Relaxed structures: Fe7Ni

In Fe7Ni, every Ni atom was replaced by Co or Pt. Each began in the structure of Fe7Ni, and the atoms and the lattice relaxed within its symmetry.

Fe7Co (Cmmm), spin-polarized, relaxed in PBEsol:
{"group": "Cmmm", "cell": {"a": 5.59, "b": 7.916, "c": 3.956}, "sites": [["Co", "2d", 0, 0, 0.5], ["Fe", "2c", 0, 0.5, 0.5], ["Fe", "4f", 0.25, 0.25, 0.5], ["Fe", "4g", 0.2499, 0.5, 0], ["Fe", "4i", 0, 0.2507, 0]]}

Fe7Pt (Cmmm), spin-polarized, relaxed in PBEsol:
{"group": "Cmmm", "cell": {"a": 5.768, "b": 8.137, "c": 4.04}, "sites": [["Fe", "2c", 0, 0.5, 0.5], ["Fe", "4f", 0.25, 0.25, 0.5], ["Fe", "4g", 0.2344, 0.5, 0], ["Fe", "4i", 0, 0.2489, 0], ["Pt", "2d", 0, 0, 0.5]]}
